Relaxed structures: MnCoNiGe

In MnCoNiGe, every Co atom was replaced by Ru, Pt or Au. Each began in the structure of MnCoNiGe, and the atoms and the lattice relaxed within its symmetry.

MnCoNiGe (F-43m), spin-polarized, unstable to distortion according to a learned potential, relaxed in PBEsol (VASP):
{"group": "F-43m", "cell": {"a": 5.691}, "sites": [["Co", "4c", 0.25, 0.25, 0.25], ["Ge", "4b", 0, 0, 0.5], ["Mn", "4a", 0, 0, 0], ["Ni", "4d", 0.25, 0.25, 0.75]]}

MnRuNiGe (F-43m), held on the lattice of MnCoNiGe, spin-polarized, relaxed in PBEsol (VASP):
{"group": "F-43m", "cell": {"a": 5.691}, "sites": [["Ge", "4b", 0, 0, 0.5], ["Mn", "4a", 0, 0, 0], ["Ni", "4d", 0.25, 0.25, 0.75], ["Ru", "4c", 0.25, 0.25, 0.25]]}
